Crystal record: Li4Nb4SO7 (Cm)

Li4Nb4SO7 was derived from LiNbO2 (P63/mmc) by replacing 12.5% of the O by S in an ordered pattern.

Method
VASP relaxed the cell in r2SCAN, with PBE PAW potentials (Li_sv, O, S, Nb_sv), a 520 eV cutoff, Gaussian smearing of 0.02 eV. A copy was also relaxed with PBEsol (VASP) and the machine-learned potential MACE-MPA-0+D3(BJ).

Computing times, on virtual CPUs of a shared Intel Xeon server
Method | k-points | One run
r2SCAN (VASP) | 9×9×9 | 6.7 min on 16 CPUs
PBEsol (VASP) | 9×9×9 | 3.5 min on 12 CPUs
MACE-MPA-0+D3(BJ) | n/a | under 1 s on 1 CPU
One run is the wall time to compute the 16-atom cell from scratch, at fixed geometry with those k-points, plus any analysis of its bands, orbitals and charges, which differs between methods.

The formation energy's elemental references include the S8 molecule.

Structure
The crystal is monoclinic (Cm). Its primitive cell in POSCAR format:
Li4Nb4SO7
1.0
-2.9602 0 0
0 5.1148 0.0522
1.4801 -2.6628 -10.9926
Li S O Nb
4 1 7 4
Direct
0.9992 0.0094 0.9983
0.4987 0.5103 0.9974
0.742 0.6678 0.4839
0.2737 0.2409 0.5475
0.693 0.0503 0.386
0.1748 0.5333 0.3496
0.3206 0.9763 0.6411
0.8185 0.4778 0.6369
0.4392 0.1061 0.8784
0.9387 0.607 0.8774
0.5561 0.9061 0.1123
0.055 0.397 0.1099
0.8799 0.2071 0.7598
0.3793 0.7102 0.7585
0.1155 0.7944 0.231
0.6159 0.3061 0.2319

Properties
Property | r2SCAN | PBEsol | MACE-MPA-0+D3(BJ)
Band gap (eV) | 1.62 | 1.35 | n/a
Formation energy (eV/atom) | −2.447 | −2.324 | −2.279
Volume per atom (Å³) | 10.38 | 10.25 | 10.55
Bulk modulus (GPa) | n/a | n/a | 152

In r2SCAN the gap is indirect; the valence edge is mainly Nb d and O p; the conduction edge is mainly Nb d.

Stability
At 0 K, MACE-MPA-0+D3(BJ) finds no imaginary vibration in a supercell of 64 atoms. Its r2SCAN energy of mixing from LiNbO2 and LiNbS2 in the P63/mmc structure is +73 meV/atom.